Relaxed structures: HfCo4Ag

In HfCo4Ag, one Ag atom in 4 was replaced by Cu or Pb. All runs used one cell of 24 atoms, in which the atoms and the lattice relaxed.

HfCo4Ag (F-43m), spin-polarized, relaxed in r2SCAN:
{"group": "F-43m", "cell": {"a": 6.83}, "sites": [["Ag", "4c", 0.25, 0.25, 0.25], ["Co", "16e", 0.1257, 0.1257, 0.6257], ["Hf", "4a", 0, 0, 0]]}

HfCo4Ag (F-43m), spin-polarized, relaxed in PBEsol:
{"group": "F-43m", "cell": {"a": 6.739}, "sites": [["Ag", "4c", 0.25, 0.25, 0.25], ["Co", "16e", 0.1248, 0.1248, 0.6248], ["Hf", "4a", 0, 0, 0]]}

HfCo4Ag (F-43m), spin-polarized, relaxed in r2SCAN+rVV10:
{"group": "F-43m", "cell": {"a": 6.803}, "sites": [["Ag", "4c", 0.25, 0.25, 0.25], ["Co", "16e", 0.1257, 0.1257, 0.6257], ["Hf", "4a", 0, 0, 0]]}

Cu substituting for Ag in HfCo4Ag (F-43m), 1 in 4, spin-polarized, relaxed in r2SCAN:
{"group": "P-43m", "cell": {"a": 6.8}, "sites": [["Ag", "3c", 0, 0.5, 0.5], ["Co", "4e", 0.3754, 0.3754, 0.3754], ["Co", "12i", 0.1227, 0.1227, 0.3723], ["Cu", "1a", 0, 0, 0], ["Hf", "4e", 0.2473, 0.2473, 0.7527]]}

Cu substituting for Ag in HfCo4Ag (F-43m), 1 in 4, spin-polarized, relaxed in PBEsol:
{"group": "P-43m", "cell": {"a": 6.71}, "sites": [["Ag", "3c", 0, 0.5, 0.5], ["Co", "4e", 0.3745, 0.3745, 0.3745], ["Co", "12i", 0.1235, 0.1235, 0.3711], ["Cu", "1a", 0, 0, 0], ["Hf", "4e", 0.2474, 0.2474, 0.7526]]}

Cu substituting for Ag in HfCo4Ag (F-43m), 1 in 4, spin-polarized, relaxed in r2SCAN+rVV10:
{"group": "P-43m", "cell": {"a": 6.773}, "sites": [["Ag", "3c", 0, 0.5, 0.5], ["Co", "4e", 0.3753, 0.3753, 0.3753], ["Co", "12i", 0.1228, 0.1228, 0.3723], ["Cu", "1a", 0, 0, 0], ["Hf", "4e", 0.2474, 0.2474, 0.7526]]}

Pb substituting for Ag in HfCo4Ag (F-43m), 1 in 4, spin-polarized, relaxed in r2SCAN:
{"group": "P-43m", "cell": {"a": 6.869}, "sites": [["Ag", "3c", 0, 0.5, 0.5], ["Co", "4e", 0.3766, 0.3766, 0.3766], ["Co", "12i", 0.1273, 0.1273, 0.3792], ["Hf", "4e", 0.2564, 0.2564, 0.7436], ["Pb", "1a", 0, 0, 0]]}

Pb substituting for Ag in HfCo4Ag (F-43m), 1 in 4, spin-polarized, relaxed in PBEsol:
{"group": "P-43m", "cell": {"a": 6.763}, "sites": [["Ag", "3c", 0, 0.5, 0.5], ["Co", "4e", 0.3748, 0.3748, 0.3748], ["Co", "12i", 0.127, 0.127, 0.3785], ["Hf", "4e", 0.2564, 0.2564, 0.7436], ["Pb", "1a", 0, 0, 0]]}

Pb substituting for Ag in HfCo4Ag (F-43m), 1 in 4, spin-polarized, relaxed in r2SCAN+rVV10:
{"group": "P-43m", "cell": {"a": 6.842}, "sites": [["Ag", "3c", 0, 0.5, 0.5], ["Co", "4e", 0.3764, 0.3764, 0.3764], ["Co", "12i", 0.1273, 0.1273, 0.3791], ["Hf", "4e", 0.2562, 0.2562, 0.7438], ["Pb", "1a", 0, 0, 0]]}
